Monoclinic Sn3Ge4SiC2 from first principles

Sn3Ge4SiC2 was built from Sn3Ge4Si3 (Cm; itself made from Ge by substitution) by replacing 66.7% of the Si by C in an ordered pattern.

How was it computed?
Structure relaxed by PBE in the program GPAW. Relaxed separately: the machine-learned potential MACE-MPA-0.

Computing times, on virtual CPUs of a shared server
Method | k-points | One run
PBE (GPAW) | 8×8×8 | 5.9 min on 8 CPUs
MACE-MPA-0 | n/a | under 1 s on 1 CPU
One run is the wall time to compute the 10-atom cell from scratch, at fixed geometry with those k-points, plus any analysis of its bands, orbitals and charges, which differs between methods.

The density of states is a broadened average over interpolated bands, and can be 20% or more from the value at the Fermi level itself. The formation energy's elemental references include diamond-cubic C.

Where are the atoms?
{"space_group": "Cm (No. 8)", "abc_angstrom": [13.033, 3.878, 9.632], "angles": [90, 119.28, 90], "sites": [["Si", "2a", 0.1858, 0, 0.7909], ["C", "2a", 0.8082, 0, 0.2196], ["C", "2a", 0.392, 0, 0.5913], ["Ge", "2a", 0.9941, 0, 0.9681], ["Ge", "2a", 0.6125, 0, 0.4202], ["Ge", "2a", 0.2295, 0, 0.5713], ["Ge", "2a", 0.9725, 0, 0.6974], ["Sn", "2a", 0.6204, 0, 0.1535], ["Sn", "2a", 0.7968, 0, 0.9819], ["Sn", "2a", 0.3882, 0, 0.3557]]}

What does the calculation predict?
Formation energy (eV/atom): PBE gives 0.462, MACE-MPA-0 gives 0.432
Volume per atom (Å³): PBE gives 21.23, MACE-MPA-0 gives 20.88
Bulk modulus (GPa): MACE-MPA-0 gives 72
Density of states within 0.4 eV of E_F (states/eV per atom): PBE gives 0.10

It has no band gap in PBE.

What is known of its stability?
At 0 K, MACE-MPA-0 finds no imaginary vibration in a supercell of 40 atoms. In PBE it is unstable against its elements.